Relaxed structures: Ba2Ti2Fe2As4O

Shear strain was applied to Ba2Ti2Fe2As4O between [001] and [110]. The strain is the decrease of the right angle between them, in hundredths of a radian. Only the atoms relaxed in the strained cells.

Ba2Ti2Fe2As4O (I4/mmm), relaxed in PBEsol (Quantum ESPRESSO):
{"group": "I4/mmm", "cell": {"a": 3.987, "c": 26.471}, "sites": [["As", "4e", 0, 0, 0.2933], ["As", "4e", 0, 0, 0.4329], ["Ba", "4e", 0, 0, 0.1351], ["Fe", "4d", 0, 0.5, 0.25], ["O", "2a", 0, 0, 0], ["Ti", "4c", 0, 0.5, 0]]}

Ba2Ti2Fe2As4O (I4/mmm), +2.25% shear strain between [001] and [110], relaxed in PBEsol (Quantum ESPRESSO):
{"group": "C2/m", "cell": {"a": 5.64, "b": 5.639, "c": 13.476, "beta": 100.79}, "sites": [["As", "4i", 0.0634, 0.5, 0.1342], ["As", "4i", 0.2093, 0.5, 0.4133], ["Ba", "4i", 0.135, 0, 0.2702], ["Fe", "4h", 0, 0.2489, 0.5], ["O", "2a", 0, 0, 0], ["Ti", "4e", 0.25, 0.25, 0]]}

Ba2Ti2Fe2As4O (I4/mmm), +4.5% shear strain between [001] and [110], relaxed in PBEsol (Quantum ESPRESSO):
{"group": "C2/m", "cell": {"a": 5.641, "b": 5.639, "c": 13.416, "beta": 99.55}, "sites": [["As", "4i", 0.0597, 0.5, 0.1341], ["As", "4i", 0.2118, 0.5, 0.4134], ["Ba", "4i", 0.1349, 0, 0.2702], ["Fe", "4h", 0, 0.2478, 0.5], ["O", "2a", 0, 0, 0], ["Ti", "4e", 0.25, 0.25, 0]]}

Ba2Ti2Fe2As4O (I4/mmm), +6.75% shear strain between [001] and [110], relaxed in PBEsol (Quantum ESPRESSO):
{"group": "C2/m", "cell": {"a": 5.642, "b": 5.639, "c": 13.357, "beta": 98.3}, "sites": [["As", "4i", 0.0562, 0.5, 0.1341], ["As", "4i", 0.2142, 0.5, 0.4134], ["Ba", "4i", 0.1345, 0, 0.2702], ["Fe", "4h", 0, 0.2466, 0.5], ["O", "2a", 0, 0, 0], ["Ti", "4e", 0.25, 0.25, 0]]}
